Relaxed structures: InYAl2N4

Biaxial strain was applied to InYAl2N4 in the (110) plane. Positive strain is tensile. The atoms and the rest of the lattice relaxed, so that the only stress is the imposed one.

InYAl2N4 (P-42m), +0.5% biaxial strain in the (110) plane, relaxed in PBE (GPAW):
{"group": "Cmm2", "cell": {"a": 6.648, "b": 6.705, "c": 4.924}, "sites": [["Al", "4c", 0.25, 0.25, 0.5002], ["In", "2b", 0, 0.5, 0.0004], ["N", "4d", 0.2483, 0.5, 0.7064], ["N", "4e", 0, 0.2525, 0.2924], ["Y", "2a", 0, 0, 0.0014]]}

InYAl2N4 (P-42m), +1% biaxial strain in the (110) plane, relaxed in PBE (GPAW):
{"group": "Cmm2", "cell": {"a": 6.625, "b": 6.738, "c": 4.949}, "sites": [["Al", "4c", 0.25, 0.25, 0.5004], ["In", "2b", 0, 0.5, 0.0007], ["N", "4d", 0.2488, 0.5, 0.7062], ["N", "4e", 0, 0.2528, 0.2917], ["Y", "2a", 0, 0, 0.0027]]}

InYAl2N4 (P-42m), +1.5% biaxial strain in the (110) plane, relaxed in PBE (GPAW):
{"group": "Cmm2", "cell": {"a": 6.604, "b": 6.772, "c": 4.973}, "sites": [["Al", "4c", 0.25, 0.25, 0.5006], ["In", "2b", 0, 0.5, 0.0011], ["N", "4d", 0.2492, 0.5, 0.706], ["N", "4e", 0, 0.253, 0.291], ["Y", "2a", 0, 0, 0.0038]]}

InYAl2N4 (P-42m), +1.5% biaxial strain in the (110) plane, other dimensions held, relaxed in PBE (GPAW):
{"group": "Cmm2", "cell": {"a": 6.672, "b": 6.772, "c": 4.973}, "sites": [["Al", "4c", 0.25, 0.25, 0.5003], ["In", "2b", 0, 0.5, 0.0006], ["N", "4d", 0.2489, 0.5, 0.7066], ["N", "4e", 0, 0.2524, "7/24"], ["Y", "2a", 0, 0, 0.0022]]}
